Relaxed structures: SnC2O4

Biaxial strain was applied to SnC2O4 in the (001) plane. Positive strain is tensile. The atoms and the rest of the lattice relaxed, so that the only stress is the imposed one.

SnC2O4 (C2/c), relaxed in r2SCAN+rVV10 (VASP):
{"group": "C2/c", "cell": {"a": 10.254, "b": 5.391, "c": 8.094, "beta": 124.46}, "sites": [["C", "8f", 0.1972, 0.2994, 0.5321], ["O", "8f", 0.0655, 0.1908, 0.4593], ["O", "8f", 0.2469, 0.4791, 0.6505], ["Sn", "4e", 0, 0.1303, 0.75]]}

SnC2O4 (C2/c), relaxed in rev-vdW-DF2 (VASP):
{"group": "C2/c", "cell": {"a": 10.34, "b": 5.473, "c": 8.082, "beta": 124.19}, "sites": [["C", "8f", 0.1967, 0.3015, 0.5305], ["O", "8f", 0.0665, 0.1929, 0.4609], ["O", "8f", 0.2436, 0.485, 0.6437], ["Sn", "4e", 0, 0.132, 0.75]]}

SnC2O4 (C2/c), -0.5% biaxial strain in the (001) plane, relaxed in r2SCAN+rVV10 (VASP):
{"group": "C2/c", "cell": {"a": 10.201, "b": 5.365, "c": 8.088, "beta": 124.13}, "sites": [["C", "8f", 0.1968, 0.2998, 0.532], ["O", "8f", 0.0645, 0.1913, 0.4588], ["O", "8f", 0.2464, 0.4797, 0.6506], ["Sn", "4e", 0, 0.1317, 0.75]]}

SnC2O4 (C2/c), -0.5% biaxial strain in the (001) plane, relaxed in rev-vdW-DF2 (VASP):
{"group": "C2/c", "cell": {"a": 10.289, "b": 5.445, "c": 8.078, "beta": 123.86}, "sites": [["C", "8f", 0.1963, 0.3018, 0.5304], ["O", "8f", 0.0656, 0.1934, 0.4604], ["O", "8f", 0.2432, 0.4856, 0.6439], ["Sn", "4e", 0, 0.1335, 0.75]]}

SnC2O4 (C2/c), -1% biaxial strain in the (001) plane, relaxed in r2SCAN+rVV10 (VASP):
{"group": "C2/c", "cell": {"a": 10.149, "b": 5.338, "c": 8.085, "beta": 123.8}, "sites": [["C", "8f", 0.1964, 0.3001, 0.5318], ["O", "8f", 0.0636, 0.1919, 0.4582], ["O", "8f", 0.2459, 0.4802, 0.6508], ["Sn", "4e", 0, 0.133, 0.75]]}

SnC2O4 (C2/c), -1% biaxial strain in the (001) plane, relaxed in rev-vdW-DF2 (VASP):
{"group": "C2/c", "cell": {"a": 10.237, "b": 5.418, "c": 8.073, "beta": 123.49}, "sites": [["C", "8f", 0.196, 0.3021, 0.5304], ["O", "8f", 0.0647, 0.194, 0.4598], ["O", "8f", 0.2429, 0.4859, 0.6445], ["Sn", "4e", 0, 0.1347, 0.75]]}

SnC2O4 (C2/c), -1.5% biaxial strain in the (001) plane, relaxed in r2SCAN+rVV10 (VASP):
{"group": "C2/c", "cell": {"a": 10.097, "b": 5.311, "c": 8.083, "beta": 123.44}, "sites": [["C", "8f", 0.196, 0.3005, 0.5317], ["O", "8f", 0.0626, 0.1927, 0.4576], ["O", "8f", 0.2455, 0.4806, 0.6511], ["Sn", "4e", 0, 0.1341, 0.75]]}

SnC2O4 (C2/c), -1.5% biaxial strain in the (001) plane, relaxed in rev-vdW-DF2 (VASP):
{"group": "C2/c", "cell": {"a": 10.186, "b": 5.39, "c": 8.071, "beta": 123.13}, "sites": [["C", "8f", 0.1956, 0.3024, 0.5304], ["O", "8f", 0.0638, 0.1947, 0.4593], ["O", "8f", 0.2425, 0.4862, 0.6451], ["Sn", "4e", 0, 0.1359, 0.75]]}

SnC2O4 (C2/c), -1.5% biaxial strain in the (001) plane, other dimensions held, relaxed in r2SCAN+rVV10 (VASP):
{"group": "C2/c", "cell": {"a": 10.098, "b": 5.311, "c": 8.055, "beta": 124.08}, "sites": [["C", "8f", 0.1956, 0.3009, 0.5309], ["O", "8f", 0.0625, 0.1908, 0.4574], ["O", "8f", 0.2444, 0.4843, 0.6484], ["Sn", "4e", 0, 0.1383, 0.75]]}

SnC2O4 (C2/c), -1.5% biaxial strain in the (001) plane, other dimensions held, relaxed in rev-vdW-DF2 (VASP):
{"group": "C2/c", "cell": {"a": 10.186, "b": 5.39, "c": 8.044, "beta": 123.79}, "sites": [["C", "8f", 0.1953, 0.3026, 0.5296], ["O", "8f", 0.0636, 0.1927, 0.4591], ["O", "8f", 0.2415, 0.4894, 0.6424], ["Sn", "4e", 0, 0.14, 0.75]]}
